Relaxed structures: W3S5Te

In W3S5Te, every W atom was replaced by Nb, Mo, Sn or Re. Each began in the structure of W3S5Te, and the atoms and the lattice relaxed within its symmetry.

W3S5Te (Cm), relaxed in rVV10:
{"group": "Cm", "cell": {"a": 5.661, "b": 9.801, "c": 6.771, "beta": 105.63}, "sites": [["S", "2a", 0.2444, 0.5, 0.2366], ["S", "4b", 0.0908, 0.1668, 0.7652], ["S", "4b", 0.2458, 0.1676, 0.2482], ["Te", "2a", 0.0713, 0.5, 0.7023], ["W", "2a", 0.0088, 0, 0.0055], ["W", "4b", 0.4981, 0.1697, 0.0053]]}

W3S5Te (Cm), relaxed in HSE06+D3(BJ):
{"group": "Cm", "cell": {"a": 5.491, "b": 9.504, "c": 6.44, "beta": 106.12}, "sites": [["S", "2a", 0.2492, 0.5, 0.2466], ["S", "4b", 0.0865, 0.1668, 0.7548], ["S", "4b", 0.2492, 0.168, 0.2571], ["Te", "2a", 0.0681, 0.5, 0.6948], ["W", "2a", 0.0091, 0, 0.0057], ["W", "4b", 0.4981, 0.1695, 0.0054]]}

Nb3S5Te (Cm), relaxed in r2SCAN+D3(BJ):
{"group": "Cm", "cell": {"a": 5.857, "b": 10.139, "c": 6.577, "beta": 106.14}, "sites": [["Nb", "2a", 0.0103, 0, 0.0086], ["Nb", "4b", 0.4983, 0.171, 0.0072], ["S", "2a", 0.2394, 0.5, 0.2334], ["S", "4b", 0.092, 0.1663, 0.7614], ["S", "4b", 0.2458, 0.1671, 0.2527], ["Te", "2a", 0.0721, 0.5, 0.6971]]}

Nb3S5Te (Cm), relaxed in HSE06+D3(BJ):
{"group": "Cm", "cell": {"a": 5.74, "b": 9.972, "c": 6.278, "beta": 106.5}, "sites": [["Nb", "2a", 0.4964, 0.5, 0.988], ["Nb", "4b", 0.498, 0.175, 0.9936], ["S", "2a", 0.2631, 0, 0.7542], ["S", "4b", 0.2479, 0.3348, 0.7357], ["S", "4b", 0.4109, 0.3354, 0.2516], ["Te", "2a", 0.4331, 0, 0.3142]]}

Mo3S5Te (Cm), relaxed in rVV10:
{"group": "Cm", "cell": {"a": 5.667, "b": 9.81, "c": 6.712, "beta": 105.78}, "sites": [["Mo", "2a", 0.0099, 0, 0.0058], ["Mo", "4b", 0.4977, 0.1701, 0.0055], ["S", "2a", 0.2444, 0.5, 0.2365], ["S", "4b", 0.0902, 0.1667, 0.7635], ["S", "4b", 0.2462, 0.1676, 0.2496], ["Te", "2a", 0.0713, 0.5, 0.702]]}

Mo3S5Te (Cm), relaxed in HSE06+D3(BJ):
{"group": "Cm", "cell": {"a": 5.479, "b": 9.483, "c": 6.397, "beta": 106.19}, "sites": [["Mo", "2a", 0.01, 0, 0.006], ["Mo", "4b", 0.4977, 0.17, 0.0055], ["S", "2a", 0.2488, 0.5, 0.2457], ["S", "4b", 0.0863, 0.1668, 0.7541], ["S", "4b", 0.2493, 0.168, 0.2575], ["Te", "2a", 0.0684, 0.5, 0.6957]]}

Sn3S5Te (started in P31m), relaxed in HSE06+D3(BJ):
{"group": "Cm", "cell": {"a": 6.398, "b": 11.084, "c": 5.923, "beta": 90.09}, "sites": [["S", "2a", 0.2223, 0, 0.2477], ["S", "4b", 0.0561, 0.1667, 0.762], ["S", "4b", 0.2236, 0.333, 0.2478], ["Sn", "2a", 0.3976, 0.5, 0.0046], ["Sn", "4b", 0.3854, 0.1707, 0.0044], ["Te", "2a", 0.056, 0.5, 0.7011]]}

Re3S5Te (Cm), relaxed in HSE06+D3(BJ):
{"group": "Cm", "cell": {"a": 5.457, "b": 9.473, "c": 6.305, "beta": 105.63}, "sites": [["Re", "2a", 0.4597, 0.5, 0.9883], ["Re", "4b", 0.0144, 0.3053, 0.9932], ["S", "2a", 0.2762, 0, 0.7922], ["S", "4b", 0.2425, 0.3354, 0.7242], ["S", "4b", 0.4171, 0.3393, 0.263], ["Te", "2a", 0.4223, 0, 0.277]]}

Sn3S5Te (Cm), held on the lattice of W3S5Te, relaxed in rVV10:
{"group": "Cm", "cell": {"a": 5.661, "b": 9.801, "c": 6.771, "beta": 105.62}, "sites": [["S", "2a", 0.2931, 0.5, 0.4233], ["S", "4b", 0.1827, 0.1947, 0.7379], ["S", "4b", 0.1843, 0.1491, 0.2518], ["Sn", "2a", 0.4529, 0.5, 0.8745], ["Sn", "4b", 0.0318, 0.3562, 0.0672], ["Te", "2a", 0.4502, 0, 0.5699]]}

Sn3S5Te (Cm), held on the lattice of W3S5Te, relaxed in r2SCAN+D3(BJ):
{"group": "Cm", "cell": {"a": 5.578, "b": 9.657, "c": 6.729, "beta": 105.53}, "sites": [["S", "2a", 0.2939, 0.5, 0.4149], ["S", "4b", 0.178, 0.1902, 0.7443], ["S", "4b", 0.1847, 0.1496, 0.2487], ["Sn", "2a", 0.451, 0.5, 0.8819], ["Sn", "4b", 0.0301, 0.3562, 0.065], ["Te", "2a", 0.4635, 0, 0.569]]}

Sn3S5Te (Cm), held on the lattice of W3S5Te, relaxed in HSE06+D3(BJ):
{"group": "Cm", "cell": {"a": 5.491, "b": 9.505, "c": 6.439, "beta": 106.11}, "sites": [["S", "2a", 0.3007, 0.5, 0.4042], ["S", "4b", 0.1514, 0.1927, 0.7302], ["S", "4b", 0.1969, 0.155, 0.2652], ["Sn", "2a", 0.4663, 0.5, 0.9125], ["Sn", "4b", 0.0242, 0.3537, 0.0507], ["Te", "2a", 0.4818, 0, 0.5727]]}
